Relaxed structures from a DFT study of Sr on Si's site in Si2ON2 (Cmc21)

They can include metastable forms and reference structures, such as a clean host or a free molecule. Learned potentials proposed many of the starting structures, and made any amorphous part.

A periodic cell (32 N, 16 O, 31 Si and 1 Sr atoms, charge +3, net moment 1 μB), relaxed in DD-RSH-CAM:
80
Lattice="8.8846 -5.5009 0 -8.8846 -5.5009 0 0 -5.5009 -9.712" pbc="T T T"
O 4.446 -12.475 -9.68
Si 7.346 -10.32 -9.677
Si 1.498 -10.035 -9.636
O -0.067 -9.86 -9.644
O -4.404 -12.661 -9.531
O -0.021 -15.61 -9.375
N -2.406 -14.449 -8.959
N -1.912 -11.722 -8.979
N 1.992 -11.565 -8.952
N -2.566 -8.961 -8.964
N 6.828 -11.749 -8.909
N 2.369 -8.772 -8.891
N -6.063 -10.28 -8.841
N -6.518 -11.409 -8.708
O 0.067 -12.168 -7.258
Si -1.543 -11.841 -7.283
Si 1.663 -11.839 -7.268
Si -2.837 -9.112 -7.274
Si 6.054 -9.092 -7.296
Si -1.602 -6.364 -7.283
Si -5.973 -9.301 -7.175
O 4.457 -9.311 -7.159
Si 2.885 -9.046 -7.248
O -0.01 -6.681 -7.171
Si 1.523 -6.332 -7.118
O -4.405 -9.463 -7.03
N 2.488 -13.204 -6.614
N -2.428 -13.097 -6.527
N 2.037 -10.354 -6.513
N 6.915 -10.362 -6.514
N -1.901 -10.348 -6.538
N -2.462 -7.628 -6.508
N 2.464 -7.579 -6.463
N 1.896 -4.861 -6.376
Si -1.527 -10.212 -4.857
Si -6.012 -7.501 -4.888
Si -2.865 -7.494 -4.855
Si 6.024 -7.434 -4.866
Si 1.612 -10.2 -4.845
Si 2.901 -7.436 -4.819
Si -1.631 -4.7 -4.845
Si 1.496 -4.676 -4.754
O 0.044 -9.931 -4.658
O -4.449 -7.263 -4.672
O 4.455 -7.109 -4.639
O -0.062 -4.429 -4.53
N 1.967 -11.747 -4.157
N -1.945 -11.704 -4.11
N -2.419 -8.966 -4.082
N 6.345 -8.951 -4.109
N 2.503 -8.931 -4.079
N -2.011 -6.21 -4.096
N 1.945 -6.19 -4.074
N -6.439 -8.958 -4.022
Si -7.366 -6.402 -2.495
Si 1.522 -6.344 -2.485
Si -2.771 -9.133 -2.42
Si 2.872 -9.071 -2.41
Si 7.327 -6.38 -2.449
Si -1.649 -6.305 -2.45
Si -2.911 -3.571 -2.446
Si 2.973 -3.563 -2.401
O -0.01 -12.268 -2.272
O -4.364 -9.308 -2.175
O 4.412 -9.285 -2.128
O -0.03 -6.483 -2.147
N 1.832 -10.316 -1.95
N -1.941 -10.403 -1.652
N 6.426 -7.615 -1.678
N -2.077 -4.856 -1.676
N -6.436 -7.596 -1.635
N -2.341 -7.642 -1.632
N 2.379 -7.565 -1.638
N 2.267 -4.996 -1.49
Si 3.06 -6.509 -0.493
Sr 0.184 -7.929 -0.025
Si -2.85 -7.48 -0.002
Si -1.665 -4.681 -0.036
Si -2.869 -1.952 -0.037
Si 2.932 -1.889 -0.025

A periodic cell (32 N, 16 O and 32 Si atoms), relaxed in DD-RSH-CAM:
80
Lattice="8.8846 -5.5009 0 -8.8846 -5.5009 0 0 -5.5009 -9.712" pbc="T T T"
Si 2.869 -12.922 -9.71
Si 1.579 -10.175 -9.711
O 0.008 -15.418 -9.513
O -4.439 -12.67 -9.517
O 4.445 -12.649 -9.526
O 0.001 -9.91 -9.526
N -2.45 -14.409 -8.945
N 2.466 -14.417 -8.944
N -6.896 -11.666 -8.943
N -1.984 -11.659 -8.945
N 1.985 -11.666 -8.944
N 6.899 -11.658 -8.945
N -2.455 -8.908 -8.945
N 2.456 -8.913 -8.945
Si -1.577 -11.805 -7.285
Si 1.578 -11.811 -7.284
Si -6.015 -9.063 -7.283
Si -2.861 -9.053 -7.285
Si 2.869 -9.061 -7.286
Si 6.023 -9.054 -7.286
Si -1.574 -6.304 -7.285
Si 1.584 -6.311 -7.283
O 0 -12.064 -7.083
O -4.438 -9.312 -7.083
O 4.446 -9.319 -7.091
O 0.005 -6.564 -7.088
N -2.459 -13.064 -6.518
N 2.456 -13.073 -6.518
N -6.89 -10.323 -6.514
N -1.984 -10.314 -6.518
N 1.993 -10.322 -6.518
N 6.903 -10.314 -6.518
N -2.454 -7.564 -6.518
N 2.458 -7.573 -6.514
Si -1.574 -10.17 -4.858
Si 1.58 -10.179 -4.859
Si -6.019 -7.427 -4.859
Si -2.862 -7.42 -4.858
Si 2.866 -7.427 -4.855
Si 6.02 -7.419 -4.856
Si -1.573 -4.669 -4.858
Si 1.579 -4.677 -4.855
O 0.004 -9.922 -4.659
O -4.441 -7.169 -4.661
O 4.443 -7.168 -4.653
O 0.003 -4.413 -4.657
N -1.988 -11.658 -4.089
N 1.99 -11.668 -4.089
N -6.423 -8.919 -4.09
N -2.448 -8.907 -4.089
N 2.454 -8.917 -4.09
N 6.434 -8.909 -4.09
N -1.987 -6.157 -4.09
N 1.987 -6.168 -4.087
Si -2.858 -9.054 -2.429
Si 2.862 -9.061 -2.428
Si -7.304 -6.315 -2.429
Si -1.578 -6.3 -2.43
Si 1.579 -6.312 -2.426
Si 7.309 -6.304 -2.43
Si -2.864 -3.551 -2.431
Si 2.871 -3.562 -2.43
O 0.001 -12.069 -2.234
O -4.435 -9.31 -2.233
O 4.443 -9.307 -2.235
O -0.001 -6.547 -2.228
N -1.979 -10.314 -1.661
N 1.989 -10.327 -1.661
N -6.428 -7.575 -1.659
N -2.449 -7.565 -1.661
N 2.445 -7.579 -1.655
N 6.428 -7.562 -1.662
N -1.991 -4.813 -1.661
N 1.996 -4.823 -1.658
Si -2.86 -7.42 -0.001
Si -7.3 -4.676 -0.002
Si -1.578 -4.668 -0.003
Si 7.314 -4.669 -0.001
Si -2.863 -1.916 -0.002
Si 2.868 -1.924 -0.001

A periodic cell (32 N, 16 O, 31 Si and 1 Sr atoms, charge +2), relaxed in HSE06:
80
Lattice="8.8846 -5.5009 0 -8.8846 -5.5009 0 0 -5.5009 -9.712" pbc="T T T"
Si -2.845 -12.936 -9.682
Si -1.617 -10.176 -9.694
Si -2.865 -7.452 -9.71
O 4.418 -12.553 -9.628
O -4.407 -12.508 -9.592
Si 7.228 -10.203 -9.56
Si 1.519 -10.046 -9.631
O -0.042 -9.757 -9.535
O -0.152 -15.335 -9.302
N -1.905 -11.698 -8.938
N 6.799 -11.711 -8.881
N 1.96 -11.583 -8.95
N -2.563 -8.958 -8.93
N 6.216 -8.95 -8.918
N 2.444 -8.779 -8.916
N -6.023 -10.273 -8.828
N -6.552 -11.39 -8.728
Si -1.522 -11.855 -7.263
Si 1.614 -11.876 -7.283
Si -1.634 -6.347 -7.257
Si -5.991 -9.302 -7.201
Si -2.849 -9.122 -7.241
Si 5.974 -9.067 -7.233
Si 2.847 -9.049 -7.242
O -0.042 -6.716 -7.155
O 0.049 -12.208 -7.072
Si 1.495 -6.319 -7.142
O -4.412 -9.525 -6.964
O 4.401 -9.359 -6.952
N -6.352 -7.695 -6.642
N -2.476 -13.064 -6.503
N -1.856 -10.328 -6.509
N 1.945 -10.343 -6.542
N 6.905 -10.335 -6.498
N -2.501 -7.614 -6.488
N 2.464 -7.552 -6.486
N 1.839 -4.841 -6.403
Si -6.024 -7.515 -4.915
Si -1.506 -10.183 -4.831
Si 1.637 -10.212 -4.848
Si -2.881 -7.466 -4.83
Si 2.92 -7.428 -4.836
Si 6.034 -7.39 -4.836
Si -1.628 -4.676 -4.833
Si 1.493 -4.686 -4.768
O -4.465 -7.227 -4.613
O 4.465 -7.025 -4.6
O 0.067 -9.829 -4.499
O -0.062 -4.404 -4.486
N 1.925 -11.785 -4.21
N -1.914 -11.672 -4.069
N -6.423 -8.982 -4.055
N 2.601 -8.956 -4.128
N -2.426 -8.944 -4.051
N 6.387 -8.906 -4.089
N -2.022 -6.182 -4.075
N 1.933 -6.206 -4.096
Si -7.246 -6.317 -2.489
Si 1.551 -6.343 -2.485
Si 3.007 -9.175 -2.449
Si -2.862 -9.107 -2.401
Si -1.635 -6.296 -2.424
Si 7.348 -6.316 -2.396
Si 2.904 -3.596 -2.409
Si -2.789 -3.536 -2.416
O 0.047 -12.004 -2.198
O -4.426 -9.378 -2.163
O -0.017 -6.575 -2.2
O 4.549 -9.255 -2.1
N 2.134 -10.402 -1.833
Sr 0.203 -9.009 -1.671
N -6.475 -7.642 -1.658
N 2.432 -7.61 -1.72
N -1.961 -4.826 -1.65
N -1.983 -10.34 -1.6
N -2.385 -7.624 -1.631
N 6.514 -7.582 -1.626
N 2.19 -4.997 -1.514
Si 2.991 -6.659 -0.44
Si -5.95 -7.352 -0.066

A periodic cell (32 N, 16 O, 31 Si and 1 Sr atoms, charge +2), relaxed in DD-RSH-CAM:
80
Lattice="8.8846 -5.5009 0 -8.8846 -5.5009 0 0 -5.5009 -9.712" pbc="T T T"
Si -2.857 -12.936 -9.681
O 4.433 -12.573 -9.688
Si -1.615 -10.181 -9.691
Si -2.852 -7.446 -9.711
O -4.42 -12.553 -9.617
Si 7.199 -10.195 -9.569
Si 1.527 -10.066 -9.62
O -0.033 -9.83 -9.561
O -0.19 -15.345 -9.348
N -1.943 -11.689 -8.929
N 6.773 -11.695 -8.87
N 2.002 -11.581 -8.935
N -2.525 -8.942 -8.925
N 6.216 -8.938 -8.91
N 2.422 -8.785 -8.898
N -6.022 -10.306 -8.796
N -6.536 -11.409 -8.699
Si 1.621 -11.878 -7.281
Si -1.525 -11.846 -7.266
Si -1.634 -6.329 -7.256
Si -5.978 -9.305 -7.185
Si -2.832 -9.107 -7.243
Si 5.973 -9.053 -7.231
Si 2.843 -9.049 -7.23
O -0.04 -6.64 -7.174
O 0.049 -12.147 -7.113
Si 1.503 -6.321 -7.122
O -4.401 -9.465 -7.007
O 4.4 -9.294 -6.971
N -6.384 -7.712 -6.622
N -2.446 -13.067 -6.493
N 1.979 -10.362 -6.527
N -1.88 -10.331 -6.501
N 6.874 -10.334 -6.489
N -2.467 -7.612 -6.478
N 2.421 -7.575 -6.459
N 1.894 -4.864 -6.375
Si -6.029 -7.524 -4.902
Si -1.512 -10.19 -4.831
Si 1.638 -10.222 -4.843
Si -2.877 -7.472 -4.83
Si 2.914 -7.442 -4.825
Si 6.041 -7.4 -4.835
Si -1.629 -4.686 -4.833
Si 1.503 -4.7 -4.758
O -4.463 -7.293 -4.65
O 4.466 -7.093 -4.638
O 0.064 -9.887 -4.532
O -0.057 -4.476 -4.529
N 1.958 -11.779 -4.189
N -1.944 -11.664 -4.06
N 2.562 -8.951 -4.108
N 6.432 -8.899 -4.08
N -2.049 -6.178 -4.064
N 1.963 -6.201 -4.072
N -6.459 -8.975 -4.033
N -2.4 -8.937 -4.04
Si -7.242 -6.304 -2.477
Si 1.55 -6.345 -2.474
Si 3.015 -9.162 -2.446
Si -2.873 -9.095 -2.402
Si -1.639 -6.297 -2.421
Si 7.342 -6.304 -2.397
Si 2.889 -3.584 -2.398
Si -2.772 -3.528 -2.416
O 0.043 -11.922 -2.231
O -4.44 -9.308 -2.194
O 4.559 -9.186 -2.155
O -0.021 -6.562 -2.229
N 2.168 -10.4 -1.83
Sr 0.187 -9.034 -1.703
N 2.415 -7.61 -1.707
N -2.028 -10.344 -1.598
N -6.51 -7.643 -1.633
N -2.376 -7.625 -1.622
N 6.555 -7.588 -1.614
N -1.98 -4.832 -1.641
N 2.21 -5.005 -1.498
Si 3.002 -6.661 -0.445
Si 2.924 -1.867 -0.049

A periodic cell (32 N, 16 O, 31 Si and 1 Sr atoms, charge +2), relaxed in r2SCAN:
80
Lattice="8.8846 -5.5009 0 -8.8846 -5.5009 0 0 -5.5009 -9.712" pbc="T T T"
Si -2.846 -12.942 -9.681
Si -1.62 -10.18 -9.693
Si -2.858 -7.457 -9.71
O 4.423 -12.553 -9.621
O -4.405 -12.5 -9.583
Si 7.23 -10.207 -9.555
Si 1.513 -10.051 -9.631
O -0.048 -9.75 -9.522
O -0.141 -15.336 -9.289
N 1.947 -11.591 -8.95
N -1.899 -11.706 -8.941
N 6.816 -11.721 -8.88
N -2.572 -8.965 -8.931
N 6.204 -8.961 -8.921
N 2.448 -8.788 -8.917
N -6.009 -10.266 -8.846
N -6.564 -11.39 -8.742
Si -1.523 -11.857 -7.264
Si 1.611 -11.878 -7.284
Si -5.992 -9.295 -7.214
Si -2.849 -9.127 -7.241
Si 5.971 -9.068 -7.232
Si 2.845 -9.049 -7.242
Si -1.636 -6.349 -7.25
Si 1.493 -6.31 -7.152
O 0.045 -12.218 -7.065
O -0.044 -6.723 -7.147
O -4.413 -9.534 -6.96
O 4.399 -9.367 -6.942
N 2.543 -13.187 -6.644
N -2.487 -13.06 -6.507
N -1.849 -10.326 -6.51
N 1.935 -10.34 -6.545
N 6.909 -10.332 -6.5
N -2.513 -7.615 -6.488
N 2.467 -7.543 -6.493
N 1.836 -4.832 -6.411
Si -6.025 -7.512 -4.914
Si -1.505 -10.184 -4.83
Si 1.638 -10.21 -4.849
Si -2.884 -7.465 -4.828
Si 2.922 -7.423 -4.839
Si 6.035 -7.389 -4.836
Si -1.626 -4.674 -4.835
Si 1.495 -4.681 -4.775
O -4.467 -7.212 -4.603
O 4.467 -7.012 -4.595
O 0.068 -9.821 -4.492
O -0.06 -4.391 -4.484
N 1.92 -11.783 -4.207
N -1.903 -11.677 -4.07
N -6.416 -8.982 -4.058
N -2.438 -8.951 -4.055
N 2.607 -8.955 -4.133
N 6.381 -8.908 -4.093
N -2.013 -6.184 -4.081
N 1.928 -6.204 -4.103
Si 3.016 -9.172 -2.451
Si -7.241 -6.315 -2.483
Si 1.553 -6.338 -2.488
Si -2.865 -9.112 -2.401
Si -1.641 -6.296 -2.426
Si 7.351 -6.317 -2.394
Si 2.903 -3.594 -2.41
Si -2.783 -3.537 -2.418
O 0.051 -12.007 -2.188
O -4.428 -9.39 -2.155
O -0.019 -6.569 -2.199
O 4.556 -9.264 -2.096
N 2.144 -10.398 -1.827
Sr 0.195 -9.008 -1.686
N -6.467 -7.637 -1.657
N 2.436 -7.611 -1.724
N -1.952 -4.823 -1.652
N -1.986 -10.344 -1.593
N -2.398 -7.623 -1.634
N 6.514 -7.583 -1.628
N 2.177 -4.987 -1.519
Si 2.987 -6.671 -0.432
Si 2.936 -1.855 -0.059

A periodic cell (32 N, 16 O, 31 Si and 1 Sr atoms, charge -2), relaxed in r2SCAN:
80
Lattice="8.8846 -5.5009 0 -8.8846 -5.5009 0 0 -5.5009 -9.712" pbc="T T T"
Si -3.106 -12.864 -9.676
Si -1.565 -10.203 -9.659
Si -2.805 -7.418 -9.706
O -4.636 -12.379 -9.566
Si 7 -10.061 -9.459
O 0.029 -9.954 -9.434
N 2 -11.769 -9.007
N 2.565 -9.013 -9.014
N -6.022 -8.916 -8.975
N 1.627 -6.359 -9.042
N -2.035 -11.704 -8.922
N 6.831 -11.663 -8.852
N -2.482 -8.931 -8.912
N 5.826 -8.914 -8.929
O -0.633 -15.001 -8.685
Si -5.911 -9.142 -7.362
Si 1.488 -6.326 -7.405
Si -1.544 -11.855 -7.275
Si 1.614 -11.912 -7.333
Si 2.806 -9.086 -7.315
Si -2.837 -9.096 -7.222
Si 5.868 -9.037 -7.203
Si -1.615 -6.281 -7.212
O 0.024 -12.216 -7.108
O -4.367 -9.487 -6.877
O -0.063 -6.57 -6.89
O 4.333 -9.361 -6.807
N 2.552 -13.136 -6.575
N -6.891 -10.362 -6.601
N 1.901 -10.37 -6.595
N 2.427 -7.571 -6.594
N -2.487 -13.048 -6.485
N -1.846 -10.322 -6.496
N -2.496 -7.582 -6.47
N 6.766 -10.318 -6.449
Si 2.903 -7.458 -4.954
Si 1.643 -10.239 -4.895
Si -6.016 -7.535 -4.916
Si 1.603 -4.766 -4.942
Si -1.485 -10.141 -4.817
Si -2.874 -7.428 -4.807
Si 6.07 -7.364 -4.804
Si -1.569 -4.668 -4.847
O 0.029 -4.438 -4.674
O 0.089 -9.812 -4.567
O -4.459 -7.175 -4.566
O 4.475 -7.064 -4.646
N 1.864 -11.834 -4.262
N -6.36 -9.048 -4.151
N 2.654 -8.994 -4.234
N 6.558 -8.846 -4.066
N 1.942 -6.271 -4.143
N -1.897 -11.62 -4.01
N -2.417 -8.914 -4.03
N -1.993 -6.153 -4.047
Si 3.094 -9.138 -2.561
Si -7.114 -6.361 -2.539
Si 1.567 -6.446 -2.472
Si 2.857 -3.69 -2.468
Si -2.875 -9.071 -2.369
Si -1.599 -6.348 -2.386
Si -2.635 -3.483 -2.4
Si 7.449 -6.206 -2.331
O 0.163 -11.782 -2.153
O -4.436 -9.484 -2.227
O 4.67 -9.045 -2.234
O -0.028 -6.764 -2.204
N -6.331 -5.053 -1.992
N -6.473 -7.733 -1.728
N 2.441 -7.715 -1.719
N 1.94 -4.94 -1.71
N 6.735 -7.56 -1.58
N -2.579 -7.542 -1.617
N -1.881 -4.824 -1.633
N -1.92 -10.237 -1.51
Sr 0.969 -9.699 -0.505
Si 3.003 -7.486 -0.057
O 4.537 -6.943 -0.102
Si 1.619 -4.754 -0.02
Si 2.692 -1.9 -0.036
